Ac2SeTeCl2 (P-3m1)

Ac2SeTeCl2 was modelled from Ac2SeTeF2 (P-3m1) by replacing F by Cl.

VASP relaxed the cell in HSE06, with PBE PAW potentials (Cl, Se, Te_GW, Ac), a 520 eV cutoff, Gaussian smearing of 0.02 eV, 25% exact exchange screened at 0.2 1/Å, and energies, forces and stresses corrected to twice the k-points along each axis by r2SCAN's change. A copy was also relaxed with r2SCAN (VASP) and the machine-learned potential SevenNet-l3i5.

Computing times, on virtual CPUs of a shared Intel Xeon server
Method | k-points | One run
HSE06 (VASP) | 3×3×2 | 3.8 min on 2 CPUs
r2SCAN (VASP) | 6×6×3 | 5.6 min on 1 CPU
TASK (VASP) | 6×6×3 | 4.4 min on 1 CPU
M06-SX (VASP) | 3×3×2 | 1.8 min on 16 CPUs
SevenNet-l3i5 | n/a | under 1 s on 1 CPU
One run is the wall time to compute the 6-atom cell from scratch, at fixed geometry with those k-points, plus any analysis of its bands, orbitals and charges, which differs between methods. Semilocal runs correct the energies, forces and stresses of HSE06 (VASP) and M06-SX (VASP) for a coarse k-mesh, and a single run's time leaves them out.

The cell's proportions changed by 28% as it relaxed. A machine-learned potential finds that this structure, once disturbed, distorts and gains at least 194 meV per atom. Spin-orbit coupling is left out of the properties listed below, though the crystal holds Ac and Te. The HSE06 k-mesh is coarse, which can put its gap about 0.1 eV off.

The crystal is trigonal, P-3m1 (No. 164), with a = 5.026 Å, c = 8.073 Å. Its sites are Cl 2d (2/3, 1/3, 0.292); Se 1b (0, 0, 1/2); Te 1a (0, 0, 0); Ac 2d (1/3, 2/3, 0.276).

Method | Band gap (eV) | Formation energy (eV/atom) | Volume per atom (Å³) | Bulk modulus (GPa)
HSE06 | 1.65 | −2.180 | 29.43 | 51
r2SCAN | 1.38 | −2.301 | 29.81 | 52
SevenNet-l3i5 | n/a | −1.994 | 30.55 | n/a

In HSE06 the gap is direct; the valence edge is mainly Te p and Se p; the conduction edge is mainly Ac d. PBEsol in the program VASP disagrees on the band gap, giving 0.74 eV. TASK in the program VASP disagrees on the band gap, giving 2.28 eV.

At 0 K, PBEsol in the program VASP finds no imaginary vibration at the zone centre, though SevenNet-l3i5 finds it unstable against strain.